Relaxed structures: YScIn2N4

Hydrostatic pressure was applied to YScIn2N4. The atoms and the lattice relaxed at each pressure.

YScIn2N4 (R-3m), at 5 GPa, relaxed in PBEsol (Quantum ESPRESSO):
{"group": "R-3m", "cell": {"a": 3.3, "c": 31.21}, "sites": [["In", "6c", 0, 0, 0.2477], ["N", "6c", 0, 0, 0.1283], ["N", "6c", 0, 0, 0.3767], ["Sc", "3b", 0, 0, 0.5], ["Y", "3a", 0, 0, 0]]}

YScIn2N4 (R-3m), at 5 GPa, relaxed in r2SCAN (VASP):
{"group": "R-3m", "cell": {"a": 3.317, "c": 31.535}, "sites": [["In", "6c", 0, 0, 0.2477], ["N", "6c", 0, 0, 0.128], ["N", "6c", 0, 0, 0.3768], ["Sc", "3b", 0, 0, 0.5], ["Y", "3a", 0, 0, 0]]}

YScIn2N4 (R-3m), at 10 GPa, relaxed in PBEsol (Quantum ESPRESSO):
{"group": "R-3m", "cell": {"a": 3.276, "c": 30.94}, "sites": [["In", "6c", 0, 0, 0.2476], ["N", "6c", 0, 0, 0.1283], ["N", "6c", 0, 0, 0.3768], ["Sc", "3b", 0, 0, 0.5], ["Y", "3a", 0, 0, 0]]}

YScIn2N4 (R-3m), at 10 GPa, relaxed in r2SCAN (VASP):
{"group": "R-3m", "cell": {"a": 3.293, "c": 31.27}, "sites": [["In", "6c", 0, 0, 0.2477], ["N", "6c", 0, 0, 0.128], ["N", "6c", 0, 0, 0.3769], ["Sc", "3b", 0, 0, 0.5], ["Y", "3a", 0, 0, 0]]}

YScIn2N4 (R-3m), at 15 GPa, relaxed in PBEsol (Quantum ESPRESSO):
{"group": "R-3m", "cell": {"a": 3.255, "c": 30.694}, "sites": [["In", "6c", 0, 0, 0.2476], ["N", "6c", 0, 0, 0.1284], ["N", "6c", 0, 0, 0.3769], ["Sc", "3b", 0, 0, 0.5], ["Y", "3a", 0, 0, 0]]}

YScIn2N4 (R-3m), at 15 GPa, relaxed in r2SCAN (VASP):
{"group": "R-3m", "cell": {"a": 3.271, "c": 31.029}, "sites": [["In", "6c", 0, 0, 0.2476], ["N", "6c", 0, 0, 0.128], ["N", "6c", 0, 0, 0.3769], ["Sc", "3b", 0, 0, 0.5], ["Y", "3a", 0, 0, 0]]}
